Relaxed structures: KY2CuS4

In KY2CuS4, one Cu atom in 4 was replaced by Pd or Pb. All runs used one cell of 32 atoms, in which the atoms and the lattice relaxed.

Pd substituting for Cu in KY2CuS4 (Cmcm), 1 in 4, relaxed in PBEsol:
32
Lattice="-1.9451 6.6781 0 7.7818 0.0004 0 -3.8909 -0.0002 -13.573" pbc="T T T"
S -1.947 6.653 -13.544
S 1.948 6.668 -13.549
Y -1.94 1.787 -12.732
Y 1.94 1.777 -12.701
S -3.885 3.513 -12.047
S -0.006 3.519 -12.045
S -1.945 0.914 -10.199
S 1.946 0.915 -10.161
Cu 0 2.168 -10.179
Cu 3.891 2.169 -10.18
K -1.945 5.217 -10.185
K 1.946 5.217 -10.175
S 0.006 3.513 -8.312
S 3.885 3.519 -8.315
Y -1.95 1.777 -7.658
Y 1.951 1.787 -7.627
S -1.943 6.668 -6.811
S 1.944 6.654 -6.816
Y -0.025 4.874 -5.932
Y 3.917 4.876 -5.931
S -1.943 3.098 -5.327
S 1.943 3.162 -5.251
K -0.009 1.455 -3.393
K 3.9 1.535 -3.393
Cu 1.941 4.539 -3.393
Pd -1.942 4.567 -3.393
S 0.082 5.832 -3.393
S 3.809 5.823 -3.393
S 5.838 3.098 -1.46
S 1.943 3.162 -1.535
Y -0.025 4.874 -0.855
Y 3.917 4.876 -0.855

Pb substituting for Cu in KY2CuS4 (Cmcm), 1 in 4, relaxed in PBEsol:
32
Lattice="-1.9608 6.6724 0 7.8659 0.0066 0 -3.933 -0.0033 -13.9327" pbc="T T T"
S 1.967 6.663 -13.915
S -1.963 6.653 -13.817
Y -1.977 1.774 -13.074
Y 1.97 1.693 -12.892
S -3.925 3.5 -12.313
S -0.017 3.5 -12.323
S -1.972 0.894 -10.538
Cu -0.006 2.148 -10.453
K 1.965 5.18 -10.46
S 1.961 0.897 -10.361
Cu 3.927 2.151 -10.446
K -1.968 5.177 -10.439
S 0.008 3.503 -8.586
S 3.916 3.503 -8.576
Y -1.962 1.69 -8.007
Y 1.956 1.778 -7.826
S 1.97 6.656 -7.082
S -1.966 6.66 -6.984
Y 0.055 4.905 -6.293
Y 3.882 4.902 -6.274
S -1.968 3.073 -5.752
S 1.956 3.184 -5.436
K 0.03 1.495 -3.483
K 3.956 1.685 -3.483
Pb -1.901 4.484 -3.483
Cu 1.952 4.463 -3.483
S 3.725 5.899 -3.483
S 0.268 5.979 -3.483
S 1.956 3.184 -1.53
S 5.898 3.079 -1.214
Y 0.055 4.905 -0.674
Y 3.882 4.902 -0.693
